Orthorhombic CsKAuP from first principles

This crystal was derived from RbKAuP (Ama2) by replacing Rb by Cs.

r2SCAN: meta-GGA DFT (our DFT code), gave the structure
HSE06: hybrid DFT (VASP), at the r2SCAN geometry
PBEsol: plane-wave DFT (our DFT code), relaxed for itself
DD-r2SCANH+SOC: dielectric-dependent hybrid DFT (our DFT code), at the r2SCAN geometry

Computing times, on virtual CPUs of a shared AMD EPYC server
Method | k-points | One run
r2SCAN (our DFT code) | 4×5×5 | 80 s on 1 CPU
PBEsol (our DFT code) | 4×5×5 | 53 s on 1 CPU
r2SCAN+D3(BJ) (GPAW) | 4×5×5 | not given
DD-r2SCANH+SOC (our DFT code) | 3×3×3 | 6.6 min on 4 CPUs
HSE06 (VASP) | 3×3×3 | not given
One run is the wall time to compute the 8-atom cell from scratch, at fixed geometry with those k-points, plus any analysis of its bands, orbitals and charges, which differs between methods. One run of DD-r2SCANH+SOC (our DFT code) leaves out the run for its permittivity. Semilocal runs correct the energies, forces and stresses of HSE06 (VASP) for a coarse k-mesh, and a single run's time leaves them out.

A machine-learned potential finds that this structure, once disturbed, distorts and gains at least 6 meV per atom. The formation energy's elemental references include orthorhombic P. DD-r2SCANH is a dielectric-dependent global hybrid on r2SCAN, whose share of exact exchange is 1/ε∞. By the cell's electronic permittivity in r2SCAN, 1/ε∞ is 16.2%. The HSE06 k-mesh is coarse, which can put its gap about 0.05 eV off.

{"space_group": "Ama2 (No. 40)", "abc_angstrom": [6.532, 7.582, 10.385], "angles": [90, 90, 90], "sites": [["P", "4b", 0.75, 0.2312, 0.3348], ["K", "4b", 0.25, 0.3471, 0.1564], ["Cs", "4b", 0.25, 0.3517, 0.4972], ["Au", "4a", 0, 0, 0.3219]]}

At 0 K, r2SCAN finds no imaginary vibration at the zone centre, though the machine-learned potential MACE-MPA-0 finds a vibration that is very soft or unstable.

Property | Method and value
Band gap (eV) | r2SCAN gives 1.33, HSE06 gives 1.69, PBEsol gives 1.03, DD-r2SCANH+SOC gives 1.99
Formation energy (eV/atom) | r2SCAN gives −0.568, PBEsol gives −0.455
Volume per atom (Å³) | r2SCAN gives 32.15, PBEsol gives 30.75
Mean static permittivity | r2SCAN gives 14.7
Bulk modulus (GPa) | PBEsol gives 21
Harmonic-mean electron mass (m_e) | r2SCAN gives 0.658, HSE06 gives 0.579, PBEsol gives 0.632
Harmonic-mean hole mass (m_e) | r2SCAN gives 2.91, HSE06 gives 2.50, PBEsol gives 1.65

BEEF-vdW in the program VASP disagrees on the harmonic-mean electron mass, giving 0.362 m_e.